Relaxed structures: Bi4PO4Cl

Biaxial strain was applied to Bi4PO4Cl in the (001) plane. Positive strain is tensile. Indices refer to the conventional cell of the ordered crystal (C2/m). The atoms and the rest of the lattice relaxed, so that the only stress is the imposed one.

Bi4PO4Cl (C2/m), -1% biaxial strain in the (001) plane, relaxed in PBE (VASP):
{"group": "C2/m", "cell": {"a": 12.481, "b": 3.846, "c": 8.198, "beta": 102.08}, "sites": [["Bi", "4i", 0.1325, 0.5, 0.3764], ["Bi", "4i", 0.1574, 0.5, 0.8409], ["Cl", "2a", 0, 0, 0], ["O", "4i", 0.2452, 0.5, 0.1156], ["O", "4i", 0.2465, 0.5, 0.623], ["P", "2c", 0, 0, 0.5]]}

Bi4PO4Cl (C2/m), -2% biaxial strain in the (001) plane, relaxed in PBE (VASP):
{"group": "C2/m", "cell": {"a": 12.356, "b": 3.807, "c": 8.259, "beta": 102.23}, "sites": [["Bi", "4i", 0.132, 0.5, 0.3756], ["Bi", "4i", 0.1568, 0.5, 0.84], ["Cl", "2a", 0, 0, 0], ["O", "4i", 0.2435, 0.5, 0.1151], ["O", "4i", 0.2456, 0.5, 0.6223], ["P", "2c", 0, 0, 0.5]]}

Bi4PO4Cl (C2/m), -3% biaxial strain in the (001) plane, relaxed in PBE (VASP):
{"group": "C2/m", "cell": {"a": 12.23, "b": 3.768, "c": 8.325, "beta": 102.33}, "sites": [["Bi", "4i", 0.1315, 0.5, 0.3749], ["Bi", "4i", 0.1562, 0.5, 0.8393], ["Cl", "2a", 0, 0, 0], ["O", "4i", 0.2417, 0.5, 0.1146], ["O", "4i", 0.2447, 0.5, 0.6217], ["P", "2c", 0, 0, 0.5]]}

Bi4PO4Cl (C2/m), -3% biaxial strain in the (001) plane, other dimensions held, relaxed in PBE (VASP):
{"group": "C2/m", "cell": {"a": 12.229, "b": 3.768, "c": 8.129, "beta": 101.56}, "sites": [["Bi", "4i", 0.1319, 0.5, 0.371], ["Bi", "4i", 0.1544, 0.5, 0.8388], ["Cl", "2a", 0, 0, 0], ["O", "4i", 0.2432, 0.5, 0.1165], ["O", "4i", 0.245, 0.5, 0.6212], ["P", "2c", 0, 0, 0.5]]}
